Relaxed structures: MgPdF6

Films of MgPdF6 with (10-10) faces were cut to different thicknesses. Each has the bulk's composition, and bare surfaces. The in-plane lattice was held at the bulk's, and all atoms relaxed.

MgPdF6 (R-3), relaxed in r2SCAN+D3(BJ)-ATM:
{"group": "R-3", "cell": {"a": 4.911, "c": 13.542}, "sites": [["F", "18f", 0.0087, 0.3588, 0.2488], ["Mg", "3a", 0, 0, 0], ["Pd", "3b", 0, 0, 0.5]]}

The (10-10) surface of MgPdF6 (R-3), 4.3 Å film, relaxed in r2SCAN:
24
Lattice="13.5414 0 0 0 4.9532 0 0 0 16.2078" pbc="T T F"
F 2.121 4.483 5.421
F 1.136 2.274 6.399
Pd 2.877 3.076 6.379
F 4.582 3.946 6.37
F 12.366 0.961 6.847
F 10.302 3.853 6.883
F 3.817 1.528 7.104
F 7.412 3.697 7.308
F 2.597 4.085 7.945
F 9.856 1.297 8.008
Mg 4.514 0 8.104
Pd 11.284 0 8.104
Mg 0.111 1.899 8.068
Mg 8.917 3.054 8.14
F 12.713 3.657 8.2
F 6.431 0.868 8.263
F 1.616 1.256 8.9
F 5.211 3.425 9.104
F 12.267 1.1 9.324
F 10.203 3.992 9.361
F 4.445 1.007 9.838
Pd 6.15 1.878 9.829
F 7.891 2.679 9.809
F 6.907 0.47 10.787

The (10-10) surface of MgPdF6 (R-3), 4.3 Å film, relaxed in PBEsol:
24
Lattice="13.5049 0 0 0 5.0135 0 0 0 16.2078" pbc="T T F"
F 2.124 4.472 5.358
F 1.159 2.282 6.401
Pd 2.888 3.112 6.38
F 4.581 4.007 6.366
F 12.34 0.945 6.84
F 10.265 3.915 6.887
F 3.841 1.576 7.11
F 7.399 3.822 7.308
F 2.551 4.208 7.894
F 9.849 1.324 8.002
Mg 4.502 0 8.104
Pd 11.254 0 8.104
Mg 0.114 1.908 8.056
Mg 8.89 3.105 8.152
F 12.659 3.689 8.206
F 6.453 0.805 8.314
F 1.605 1.192 8.9
F 5.162 3.438 9.098
F 12.243 1.098 9.321
F 10.168 4.068 9.368
F 4.422 1.007 9.842
Pd 6.115 1.901 9.827
F 7.844 2.731 9.807
F 6.879 0.542 10.849

The (10-10) surface of MgPdF6 (R-3), 4.3 Å film, relaxed in r2SCAN+D3(BJ)-ATM:
24
Lattice="13.5413 0 0 0 4.911 0 0 0 16.2078" pbc="T T F"
F 2.117 4.462 5.409
F 1.135 2.254 6.397
Pd 2.875 3.057 6.37
F 4.581 3.924 6.36
F 12.357 0.966 6.844
F 10.305 3.808 6.884
F 3.818 1.523 7.112
F 7.41 3.685 7.307
F 2.59 4.061 7.937
F 9.839 1.275 8.012
Mg 4.514 0 8.104
Pd 11.284 0 8.104
Mg 0.118 1.879 8.066
Mg 8.909 3.032 8.142
F 12.73 3.636 8.196
F 6.437 0.85 8.271
F 1.618 1.226 8.901
F 5.21 3.388 9.096
F 12.264 1.103 9.323
F 10.212 3.945 9.364
F 4.446 0.987 9.847
Pd 6.153 1.854 9.838
F 7.892 2.657 9.811
F 6.911 0.449 10.799

The (10-10) surface of MgPdF6 (R-3), 5.8 Å film, relaxed in r2SCAN:
32
Lattice="13.5414 0 0 0 4.9532 0 0 0 17.6551" pbc="T T F"
F 7.219 2.504 5.448
F 11.376 4.883 5.474
F 9.331 3.639 6.629
Mg 8.042 2.062 7.043
Pd 10.882 4.552 7.224
F 9.788 1.176 7.279
F 11.981 2.991 7.282
F 3.95 1.184 7.464
F 6.81 0.776 7.712
F 1.198 1.935 7.66
Pd 2.927 2.763 7.73
F 12.478 0.491 7.822
F 4.63 3.677 7.817
F 1.887 4.402 7.924
F 7.663 3.226 8.598
Mg 5.29 0.357 8.754
Mg 12.765 2.12 8.901
F 10.392 4.204 9.057
F 2.627 3.028 9.731
F 5.577 1.985 9.833
F 13.425 3.753 9.838
F 11.245 1.7 9.943
Pd 1.587 4.666 9.925
F 3.316 0.542 9.995
F 0.563 1.292 10.192
F 8.267 1.301 10.376
Pd 7.173 2.877 10.431
F 6.074 4.439 10.373
Mg 10.013 0.415 10.612
F 8.725 3.79 11.026
F 6.679 2.546 12.181
F 10.836 4.926 12.207

The (10-10) surface of MgPdF6 (R-3), 5.8 Å film, relaxed in PBEsol:
32
Lattice="13.5049 0 0 0 5.0135 0 0 0 17.6551" pbc="T T F"
F 7.435 2.511 5.336
F 11.359 4.903 5.504
F 9.327 3.672 6.703
Mg 8.015 2.016 7.019
F 9.782 1.169 7.293
F 11.976 3.046 7.322
Pd 10.873 4.604 7.26
F 3.907 1.21 7.409
F 6.742 0.769 7.674
F 1.169 1.937 7.692
Pd 2.895 2.784 7.718
F 12.456 0.51 7.837
F 4.586 3.72 7.756
F 1.885 4.416 7.912
F 7.602 3.225 8.554
Mg 5.217 0.353 8.726
Mg 12.79 2.154 8.929
F 10.405 4.295 9.101
F 2.617 3.104 9.743
F 5.551 1.996 9.818
F 13.421 3.8 9.899
Pd 1.607 4.736 9.937
F 3.333 0.569 9.963
F 11.265 1.738 9.982
F 0.595 1.297 10.246
F 6.031 4.474 10.333
F 8.225 1.337 10.362
Pd 7.133 2.916 10.395
Mg 9.992 0.491 10.636
F 8.68 3.849 10.952
F 6.648 2.618 12.151
F 10.571 5.009 12.32

The (10-10) surface of MgPdF6 (R-3), 5.8 Å film, relaxed in r2SCAN+D3(BJ)-ATM:
32
Lattice="13.5413 0 0 0 4.911 0 0 0 17.6551" pbc="T T F"
F 11.36 4.865 5.456
F 7.028 2.555 5.58
F 9.316 3.609 6.578
Mg 8.024 2.076 7.063
Pd 10.867 4.514 7.202
F 9.768 1.174 7.272
F 11.964 2.954 7.251
F 3.955 1.158 7.474
F 1.196 1.924 7.643
F 6.826 0.762 7.746
Pd 2.932 2.737 7.732
F 12.471 0.479 7.804
F 4.642 3.632 7.842
F 1.892 4.374 7.925
F 7.689 3.227 8.63
Mg 5.294 0.352 8.777
Mg 12.761 2.103 8.878
F 10.366 4.139 9.025
F 2.621 2.992 9.73
F 13.413 3.734 9.814
F 11.229 1.693 9.909
F 5.584 1.976 9.851
Pd 1.582 4.629 9.923
F 3.318 0.532 10.012
F 0.558 1.297 10.181
F 8.287 1.282 10.383
F 6.091 4.413 10.404
Pd 7.188 2.853 10.453
Mg 10.031 0.38 10.592
F 8.739 3.757 11.077
F 11.027 4.811 12.075
F 6.695 2.501 12.2

The (10-10) surface of MgPdF6 (R-3), 7.2 Å film, relaxed in r2SCAN:
40
Lattice="13.5414 0 0 0 4.9532 0 0 0 19.1024" pbc="T T F"
F 8.587 1.662 5.853
F 6.879 4.207 6.358
F 4.229 3.509 6.454
F 12.404 0.736 6.643
Mg 8.503 3.315 6.635
F 10.261 4.108 6.708
F 1.738 4.176 7.137
F 3.786 1.038 7.207
Pd 2.713 2.63 7.261
Mg 5.392 4.848 7.283
Pd 11.364 0.028 8.014
F 6.358 1.495 7.962
F 10.223 1.501 7.989
F 1.216 1.787 8.107
F 12.516 3.439 8.12
F 8.176 3.323 8.587
F 5.56 3.859 8.989
F 12.437 0.882 9.331
F 10.362 4.255 9.424
Mg 0 2.477 9.551
Pd 6.771 2.477 9.551
F 3.18 0.698 9.679
F 1.104 4.071 9.772
F 7.981 1.094 10.113
F 5.365 1.631 10.515
F 1.025 1.515 10.983
F 12.325 3.166 10.996
F 3.318 3.452 11.113
F 7.184 3.458 11.14
Pd 2.178 4.925 11.088
Mg 8.149 0.105 11.819
Pd 10.829 2.323 11.841
F 9.755 3.916 11.896
F 11.803 0.777 11.966
F 3.281 0.845 12.394
Mg 5.038 1.638 12.468
F 1.138 4.218 12.459
F 9.312 1.445 12.648
F 6.663 0.747 12.744
F 4.954 3.291 13.249

The (10-10) surface of MgPdF6 (R-3), 7.2 Å film, relaxed in PBEsol:
40
Lattice="13.5049 0 0 0 5.0135 0 0 0 19.1024" pbc="T T F"
F 8.56 1.768 5.749
F 4.237 3.568 6.446
F 6.891 4.318 6.386
F 12.455 0.686 6.586
Mg 8.496 3.371 6.628
F 10.277 4.159 6.649
F 1.763 4.231 7.142
F 3.776 1.074 7.214
Pd 2.729 2.681 7.247
Mg 5.381 4.924 7.304
Pd 11.374 0.029 7.95
F 10.259 1.518 7.858
F 6.323 1.551 7.953
F 1.252 1.832 8.108
F 12.497 3.484 8.107
F 8.19 3.311 8.596
F 5.578 3.927 9.011
F 12.433 0.888 9.275
F 10.325 4.367 9.347
Mg 0 2.507 9.551
Pd 6.752 2.507 9.551
F 3.18 0.646 9.755
F 1.071 4.126 9.828
F 7.927 1.086 10.092
F 5.315 1.702 10.506
F 1.008 1.53 10.996
F 12.253 3.182 10.995
F 7.182 3.462 11.15
F 3.246 3.495 11.244
Pd 2.131 4.984 11.153
Mg 8.124 0.089 11.799
Pd 10.776 2.332 11.855
F 9.729 3.939 11.888
F 11.742 0.783 11.96
F 3.228 0.855 12.453
Mg 5.009 1.642 12.475
F 1.049 4.327 12.516
F 6.614 0.695 12.717
F 9.268 1.445 12.657
F 4.944 3.246 13.353

The (10-10) surface of MgPdF6 (R-3), 7.2 Å film, relaxed in r2SCAN+D3(BJ)-ATM:
40
Lattice="13.5413 0 0 0 4.911 0 0 0 19.1024" pbc="T T F"
F 8.596 1.61 5.9
F 6.872 4.14 6.344
F 4.215 3.488 6.431
F 12.4 0.763 6.661
Mg 8.508 3.28 6.65
F 10.262 4.082 6.706
F 1.717 4.146 7.102
F 3.801 1.036 7.238
Pd 2.708 2.615 7.26
Mg 5.397 4.799 7.274
Pd 11.361 0.032 8.021
F 6.403 1.454 7.965
F 10.219 1.506 8.018
F 1.221 1.766 8.117
F 12.519 3.406 8.111
F 8.156 3.343 8.596
F 5.524 3.796 8.972
F 12.432 0.866 9.351
F 10.36 4.196 9.417
Mg 0 2.455 9.551
Pd 6.771 2.455 9.551
F 3.181 0.715 9.686
F 1.11 4.045 9.752
F 8.018 1.115 10.131
F 5.386 1.568 10.506
F 1.022 1.505 10.991
F 12.32 3.145 10.985
F 3.322 3.405 11.084
F 7.138 3.457 11.138
Pd 2.18 4.879 11.081
Mg 8.144 0.112 11.829
Pd 10.833 2.296 11.843
F 9.74 3.875 11.864
F 11.824 0.765 12.001
F 3.279 0.829 12.397
F 1.141 4.148 12.441
Mg 5.033 1.631 12.452
F 9.326 1.423 12.671
F 6.669 0.771 12.759
F 4.945 3.301 13.202
